Relaxed structures: Sc5SeS4

In Sc5SeS4, every Sc atom was replaced by Al, Ga or Bi. Each began in the structure of Sc5SeS4, and the atoms and the lattice relaxed within its symmetry.

Sc5SeS4 (Immm), relaxed in OFR2 (VASP):
{"group": "Immm", "cell": {"a": 3.695, "b": 5.23, "c": 18.467}, "sites": [["S", "4j", 0, 0.5, 0.2027], ["S", "4j", 0, 0.5, 0.3999], ["Sc", "2a", 0, 0, 0], ["Sc", "4i", 0, 0, 0.1993], ["Sc", "4i", 0, 0, 0.3929], ["Se", "2d", 0, 0.5, 0]]}

Sc5SeS4 (Immm), relaxed in r2SCAN+SOC (our DFT code):
{"group": "Immm", "cell": {"a": 3.719, "b": 5.265, "c": 18.591}, "sites": [["S", "4j", 0, 0.5, 0.2026], ["S", "4j", 0, 0.5, 0.3998], ["Sc", "2a", 0, 0, 0], ["Sc", "4i", 0, 0, 0.1995], ["Sc", "4i", 0, 0, 0.3927], ["Se", "2d", 0, 0.5, 0]]}

Sc5SeS4 (Immm), relaxed in LDA (CP2K):
{"group": "Immm", "cell": {"a": 3.636, "b": 5.148, "c": 18.195}, "sites": [["S", "4j", 0, 0.5, 0.2028], ["S", "4j", 0, 0.5, 0.3999], ["Sc", "2a", 0, 0, 0], ["Sc", "4i", 0, 0, 0.1993], ["Sc", "4i", 0, 0, 0.3927], ["Se", "2d", 0, 0.5, 0]]}

Al5SeS4 (Immm), relaxed in PBEsol (our DFT code):
{"group": "Immm", "cell": {"a": 3.609, "b": 5.183, "c": 18.603}, "sites": [["Al", "2a", 0, 0, 0], ["Al", "4i", 0, 0, 0.1988], ["Al", "4i", 0, 0, 0.3941], ["S", "4j", 0, 0.5, 0.2017], ["S", "4j", 0, 0.5, 0.3961], ["Se", "2d", 0, 0.5, 0]]}

Al5SeS4 (Immm), relaxed in r2SCAN+SOC (our DFT code):
{"group": "Immm", "cell": {"a": 3.648, "b": 5.224, "c": 18.659}, "sites": [["Al", "2a", 0, 0, 0], ["Al", "4i", 0, 0, 0.1984], ["Al", "4i", 0, 0, 0.394], ["S", "4j", 0, 0.5, 0.2008], ["S", "4j", 0, 0.5, 0.3948], ["Se", "2d", 0, 0.5, 0]]}

Al5SeS4 (Immm), relaxed in HSE06 (our DFT code):
{"group": "Immm", "cell": {"a": 3.63, "b": 5.204, "c": 18.657}, "sites": [["Al", "2a", 0, 0, 0], ["Al", "4i", 0, 0, 0.1986], ["Al", "4i", 0, 0, 0.3941], ["S", "4j", 0, 0.5, 0.2011], ["S", "4j", 0, 0.5, 0.3947], ["Se", "2d", 0, 0.5, 0]]}

Ga5SeS4 (Immm), relaxed in PBEsol (our DFT code):
{"group": "Immm", "cell": {"a": 3.659, "b": 5.247, "c": 18.674}, "sites": [["Ga", "2a", 0, 0, 0], ["Ga", "4i", 0, 0, 0.1987], ["Ga", "4i", 0, 0, 0.3943], ["S", "4j", 0, 0.5, 0.2016], ["S", "4j", 0, 0.5, 0.397], ["Se", "2d", 0, 0.5, 0]]}

Ga5SeS4 (Immm), relaxed in r2SCAN+SOC (our DFT code):
{"group": "Immm", "cell": {"a": 3.69, "b": 5.307, "c": 18.725}, "sites": [["Ga", "2a", 0, 0, 0], ["Ga", "4i", 0, 0, 0.1986], ["Ga", "4i", 0, 0, 0.3944], ["S", "4j", 0, 0.5, 0.2011], ["S", "4j", 0, 0.5, 0.396], ["Se", "2d", 0, 0.5, 0]]}

Ga5SeS4 (Immm), relaxed in HSE06 (our DFT code):
{"group": "Immm", "cell": {"a": 3.68, "b": 5.34, "c": 18.709}, "sites": [["Ga", "2a", 0, 0, 0], ["Ga", "4i", 0, 0, 0.1987], ["Ga", "4i", 0, 0, 0.3942], ["S", "4j", 0, 0.5, 0.2013], ["S", "4j", 0, 0.5, 0.3951], ["Se", "2d", 0, 0.5, 0]]}

Bi5SeS4 (Immm), unstable to distortion according to a learned potential, relaxed in PBEsol (our DFT code):
{"group": "Immm", "cell": {"a": 4.656, "b": 5.876, "c": 18.221}, "sites": [["Bi", "2a", 0, 0, 0], ["Bi", "4i", 0, 0, 0.199], ["Bi", "4i", 0, 0, 0.393], ["S", "4j", 0, 0.5, 0.202], ["S", "4j", 0, 0.5, 0.3997], ["Se", "2d", 0, 0.5, 0]]}

Bi5SeS4 (Immm), unstable to distortion according to a learned potential, relaxed in OFR2 (VASP):
{"group": "Immm", "cell": {"a": 4.678, "b": 5.884, "c": 18.198}, "sites": [["Bi", "2a", 0, 0, 0], ["Bi", "4i", 0, 0, 0.199], ["Bi", "4i", 0, 0, 0.3924], ["S", "4j", 0, 0.5, 0.2018], ["S", "4j", 0, 0.5, 0.3996], ["Se", "2d", 0, 0.5, 0]]}

Bi5SeS4 (Immm), unstable to distortion according to a learned potential, relaxed in HSE06 (our DFT code):
{"group": "Immm", "cell": {"a": 4.723, "b": 5.888, "c": 18.205}, "sites": [["Bi", "2a", 0, 0, 0], ["Bi", "4i", 0, 0, 0.1987], ["Bi", "4i", 0, 0, 0.3915], ["S", "4j", 0, 0.5, 0.2014], ["S", "4j", 0, 0.5, 0.3992], ["Se", "2d", 0, 0.5, 0]]}

Bi5SeS4 (Immm), unstable to distortion according to a learned potential, relaxed in LDA (CP2K):
{"group": "Immm", "cell": {"a": 4.6, "b": 5.87, "c": 18.357}, "sites": [["Bi", "2a", 0, 0, 0], ["Bi", "4i", 0, 0, 0.1992], ["Bi", "4i", 0, 0, 0.3939], ["S", "4j", 0, 0.5, 0.202], ["S", "4j", 0, 0.5, 0.3998], ["Se", "2d", 0, 0.5, 0]]}

Al5SeS4 (Immm), held on the lattice of Sc5SeS4, relaxed in r2SCAN (our DFT code):
{"group": "Immm", "cell": {"a": 3.718, "b": 5.266, "c": 18.596}, "sites": [["Al", "2a", 0, 0, 0], ["Al", "4i", 0, 0, 0.1981], ["Al", "4i", 0, 0, 0.3938], ["S", "4j", 0, 0.5, 0.2003], ["S", "4j", 0, 0.5, 0.3944], ["Se", "2d", 0, 0.5, 0]]}

Al5SeS4 (Immm), held on the lattice of Sc5SeS4, relaxed in PBEsol (our DFT code):
{"group": "Immm", "cell": {"a": 3.675, "b": 5.203, "c": 18.37}, "sites": [["Al", "2a", 0, 0, 0], ["Al", "4i", 0, 0, 0.1987], ["Al", "4i", 0, 0, 0.394], ["S", "4j", 0, 0.5, 0.2015], ["S", "4j", 0, 0.5, 0.3962], ["Se", "2d", 0, 0.5, 0]]}

Al5SeS4 (Immm), held on the lattice of Sc5SeS4, relaxed in r2SCAN+SOC (our DFT code):
{"group": "Immm", "cell": {"a": 3.719, "b": 5.265, "c": 18.59}, "sites": [["Al", "2a", 0, 0, 0], ["Al", "4i", 0, 0, 0.1982], ["Al", "4i", 0, 0, 0.3938], ["S", "4j", 0, 0.5, 0.2003], ["S", "4j", 0, 0.5, 0.3943], ["Se", "2d", 0, 0.5, 0]]}

Al5SeS4 (Immm), held on the lattice of Sc5SeS4, relaxed in HSE06 (our DFT code):
{"group": "Immm", "cell": {"a": 3.705, "b": 5.245, "c": 18.485}, "sites": [["Al", "2a", 0, 0, 0], ["Al", "4i", 0, 0, 0.1985], ["Al", "4i", 0, 0, 0.3939], ["S", "4j", 0, 0.5, 0.2007], ["S", "4j", 0, 0.5, 0.3944], ["Se", "2d", 0, 0.5, 0]]}
